Relaxed structures: Ba2CaTaO6

Films of Ba2CaTaO6 with (010) faces were cut to different thicknesses. Each has the bulk's composition, and bare surfaces. Indices refer to the conventional cell of the ordered crystal (C2/m). The in-plane lattice was held at the bulk's, and all atoms relaxed.

The (010) surface of Ba2CaTaO6 (C2/m), 5.9 Å film, relaxed in PBEsol:
20
Lattice="8.418 -0.0001 0 -0.0404 6.0162 0 0 0 18.7579" pbc="T T F"
O 8.301 1.463 6.918
O 0.077 4.553 6.918
Ca 4.189 3.008 7.772
Ta -0.02 3.008 7.986
Ba 1.859 0.043 8.07
O 1.976 2.823 8.072
O 6.402 3.193 8.072
Ba 6.519 5.973 8.07
O 4.326 1.326 9.119
O 4.051 4.69 9.119
O 8.28 1.682 9.639
O 0.097 4.334 9.639
O 2.213 0.185 10.686
Ba 2.33 2.965 10.688
Ba 6.048 3.051 10.688
O 6.164 5.831 10.686
Ta 4.209 0 10.772
Ca 0 0 10.985
O 4.306 1.545 11.84
O 4.072 4.471 11.84

The (010) surface of Ba2CaTaO6 (C2/m), 8.9 Å film, relaxed in PBEsol:
30
Lattice="8.418 -0.0001 0 -0.0404 6.0162 0 0 0 21.7278" pbc="T T F"
O 8.214 1.446 6.723
O 0.164 4.57 6.723
Ta -0.02 3.008 7.761
Ba 1.857 0.065 8.045
O 1.967 2.73 7.951
O 6.411 3.286 7.951
Ba 6.521 5.951 8.045
Ca 4.189 3.008 8.07
O 8.247 1.635 9.344
O 0.131 4.381 9.344
O 4.456 1.358 9.422
O 3.921 4.658 9.422
Ca 0 0 10.864
Ta 4.209 0 10.864
O 2.248 0.326 10.864
Ba 1.983 3.031 10.864
Ba 6.395 2.985 10.864
O 6.13 5.69 10.864
O 4.456 1.358 12.306
O 3.921 4.658 12.306
O 8.247 1.635 12.384
O 0.131 4.381 12.384
Ba 1.857 0.065 13.682
Ca 4.189 3.008 13.658
Ba 6.521 5.951 13.682
O 1.967 2.73 13.776
O 6.411 3.286 13.776
Ta -0.02 3.008 13.966
O 8.214 1.446 15.005
O 0.164 4.57 15.005

The (010) surface of Ba2CaTaO6 (C2/m), 11.9 Å film, relaxed in PBEsol:
40
Lattice="8.418 -0.0001 0 -0.0404 6.0162 0 0 0 24.6977" pbc="T T F"
O 8.228 1.46 6.776
O 0.15 4.556 6.776
Ta -0.02 3.008 7.833
O 1.96 2.74 8.02
Ca 4.189 3.008 7.968
O 6.418 3.276 8.02
Ba 1.843 0.062 8.081
Ba 6.535 5.954 8.081
O 4.468 1.326 9.267
O 3.91 4.69 9.267
O 8.247 1.644 9.437
O 0.13 4.372 9.437
Ta 4.209 0 10.766
O 2.248 0.348 10.778
Ba 2.017 3.029 10.845
Ba 6.361 2.987 10.845
O 6.129 5.668 10.778
Ca 0 0 11.027
O 4.47 1.411 12.103
O 3.907 4.605 12.103
O 8.137 1.597 12.594
O 0.241 4.419 12.594
Ca 4.189 3.008 13.67
Ba 6.246 0.021 13.853
O 1.94 2.66 13.919
Ta -0.02 3.008 13.932
O 6.437 3.356 13.919
Ba 2.131 5.995 13.853
O 4.359 1.364 15.261
O 4.018 4.652 15.261
O 8.139 1.682 15.431
O 0.239 4.335 15.431
Ba 2.346 2.946 16.616
Ba 6.032 3.07 16.616
Ca 0 0 16.73
O 2.229 0.268 16.678
O 6.149 5.748 16.678
Ta 4.209 0 16.865
O 4.379 1.548 17.922
O 3.999 4.468 17.922
